Computed properties of Zr3NbO8 (Amm2)

This crystal was built from Zr3TiO8 (Amm2; itself made from ZrO2 by substitution) by replacing Ti by Hf, then replacing Hf by Nb.

The geometry is from PBEsol (VASP, 520 eV cutoff) under symmetry constraints. Values from the machine-learned potential SevenNet-l3i5 follow a separate relaxation.

Computing times, on virtual CPUs of a shared server
Method | k-points | One run
PBEsol (VASP) | 9×6×6 | 3.5 min on 2 CPUs
SevenNet-l3i5 | n/a | 1 s on 1 CPU
One run is the wall time to compute the 12-atom cell from scratch, at fixed geometry with those k-points, plus any analysis of its bands, orbitals and charges, which differs between methods.

The density of states is a broadened average over interpolated bands, and can be 20% or more from the value at the Fermi level itself. The orbitals' densities at the program's own Fermi level add up to more than the PBEsol density of states. Two such values in three are over 10% too low, and some by half.

Formation energy (eV/atom): PBEsol gives −3.259, SevenNet-l3i5 gives −3.027
Volume per atom (Å³): PBEsol gives 10.91, SevenNet-l3i5 gives 11.59
Bulk modulus (GPa): SevenNet-l3i5 gives 165
Density of states within 0.4 eV of E_F (states/eV per atom): PBEsol gives 0.30

It has no band gap in PBEsol, and the states at the Fermi level are mainly Nb d.

At 0 K, SevenNet-l3i5 finds it unstable, with imaginary vibration in a supercell of 24 atoms (down to 65i cm⁻¹).

The crystal is orthorhombic (Amm2). Its primitive cell in extended XYZ format, in Å:
12
Lattice="-3.5737 0 0 0 -3.5734 5.125 0 3.5734 5.125" pbc="T T T"
O 0 -1.808 6.636
O 0 1.821 4.098
O -1.787 0 3.593
O -1.787 0 0.97
O 0 1.808 6.636
O 0 -1.821 4.098
O -1.787 0 8.762
O -1.787 0 6.182
Nb 0 0 0.021
Zr -1.787 -1.765 7.693
Zr 0 0 5.117
Zr -1.787 1.765 7.693